Tetragonal Pb2ZrTiO6 from first principles

This crystal was built from Sr2ZrTiO6 (I4/m; itself made from SrTiO3 by substitution) by replacing Sr by Pb, then rearranging the Ti and Zr atoms into a pattern of space group P4/mbm.

How was it computed?
We optimised the atoms and lattice with plane-wave PBEsol in VASP, keeping the symmetry. We then ran the hybrid HSEsol (VASP) and PBEsol+U (Quantum ESPRESSO; U = 3 eV on Ti 3d with atomic projectors) on the result.

Computing times, on virtual CPUs of a shared server
Method | k-points | One run
PBEsol (VASP) | 4×4×3 | not given
PBEsol+U (Quantum ESPRESSO) | 4×4×3 | 6.6 min on 2 CPUs
mBJ (VASP) | 4×4×3 | not given
HSEsol (VASP) | 2×2×2 | not given
One run is the wall time to compute the 20-atom cell from scratch, at fixed geometry with those k-points, plus any analysis of its bands, orbitals and charges, which differs between methods.

A machine-learned potential finds that this structure, once disturbed, distorts and gains at least 23 meV per atom. Spin-orbit coupling is left out of the properties listed below, though the crystal holds Pb.

Where are the atoms?
The crystal is tetragonal, P4/mbm (No. 127), with a = 5.655 Å, c = 8.106 Å. Its sites are O 4h (0.316, 0.184, 1/2), 4g (0.243, 0.257, 0), 4e (0, 0, 0.240); Ti 2a (0, 0, 0); Zr 2b (0, 0, 1/2); Pb 4f (0, 1/2, 0.235).

What does the calculation predict?
Property | Method and value
Band gap (eV) | PBEsol gives 1.38, HSEsol gives 2.50, PBEsol+U gives 1.74
Formation energy (eV/atom) | PBEsol gives −2.472
Volume per atom (Å³) | PBEsol gives 12.96
Harmonic-mean hole mass (m_e) | PBEsol gives 0.56

In PBEsol the gap is direct in this ordered cell; the valence edge is mainly O p and Pb s; the conduction edge is mainly Ti d.

What has been measured?
A sample of this composition has been made, with a cell that fits P4mm (Frantti et al., 2000).

What is known of its stability?
At 0 K, the machine-learned potential SevenNet-0+D3(BJ) finds it unstable, with imaginary vibration at the zone centre (down to 190i cm⁻¹). In PBEsol another ordering, of space group I4/m, lies 7 meV/atom lower.